Relaxed structures: Al5P2As3

In Al5P2As3, one As atom in 9 (site 3 of 3) was replaced by Sn or Te. All runs used one cell of 30 atoms, in which the atoms and the lattice relaxed.

Al5P2As3 (Cm), relaxed in PBE:
{"group": "Cm", "cell": {"a": 6.906, "b": 3.988, "c": 16.436, "beta": 98.05}, "sites": [["Al", "2a", 0.0008, 0, 0.0024], ["Al", "2a", 0.0993, 0.5, 0.7977], ["Al", "2a", 0.1976, 0, 0.5929], ["Al", "2a", 0.3001, 0.5, 0.4], ["Al", "2a", 0.4024, 0, 0.2072], ["As", "2a", 0.0514, 0, 0.1544], ["As", "2a", 0.1499, 0.5, 0.9498], ["As", "2a", 0.2484, 0, 0.7451], ["P", "2a", 0.3489, 0.5, 0.5468], ["P", "2a", 0.4513, 0, 0.3538]]}

Sn substituting for As (site 3 of 3) in Al5P2As3 (Cm), 1 in 9, relaxed in PBE:
30
Lattice="5.9961 -3.4628 0.0004 5.9953 3.4614 0.0008 2.0001 1.1548 16.5007" pbc="T T T"
Al 7.994 -0.001 0.004
Al 5.995 3.461 0.004
Sn 4 0.001 2.458
As 7.994 0 2.532
As 5.996 3.461 2.532
Al 6.076 -1.201 3.527
Al 9.992 -1.063 3.527
Al 7.916 2.262 3.527
P 6.016 -1.167 5.909
P 9.993 -1.132 5.909
P 7.977 2.297 5.909
Al 5.989 1.15 6.653
Al 2.006 1.15 6.661
Al 9.993 1.162 6.662
P 2.007 1.151 9.05
P 5.991 1.151 9.038
P 9.995 1.162 9.051
Al 4.003 0.003 9.805
Al 7.992 0.002 9.788
Al 5.997 3.458 9.788
As 4.012 0.008 12.277
As 7.981 0.008 12.265
As 5.996 3.445 12.265
Al 5.998 -1.179 13.121
Al 9.973 -1.141 13.122
Al 8.013 2.318 13.122
As 5.998 -1.186 15.597
As 9.967 -1.138 15.597
As 8.022 2.323 15.598
Al 5.996 1.153 16.356

Te substituting for As (site 3 of 3) in Al5P2As3 (Cm), 1 in 9, relaxed in PBE:
30
Lattice="6.0023 -3.4476 -0.0118 6.0177 3.4743 -0.0236 1.9576 1.1302 16.3571" pbc="T T T"
Al 0.017 0.009 0.003
Al 8.03 0.028 -0.021
Te 3.983 -0.005 2.507
As 8 0.006 2.475
As 12.003 0.021 2.463
Al 6.16 -1.235 3.493
Al 10.009 -0.952 3.481
Al 7.836 2.22 3.484
P 5.983 -1.16 5.835
P 9.985 -1.143 5.824
P 7.986 2.306 5.828
Al 7.987 -2.301 6.577
Al 5.989 1.153 6.57
Al 9.999 1.163 6.565
P 5.975 1.145 8.947
P 9.986 1.158 8.94
P 1.974 1.138 8.964
Al 3.979 -0.007 9.686
Al 7.985 0.005 9.67
Al 5.992 3.456 9.67
As 3.976 -0.009 12.167
As 7.973 0.001 12.151
As 5.983 3.448 12.151
Al 5.98 -1.165 12.987
Al 9.979 -1.143 12.975
Al 7.996 2.312 12.975
As 5.968 -1.196 15.48
As 9.946 -1.137 15.469
As 8.006 2.318 15.471
Al 5.979 1.147 16.135
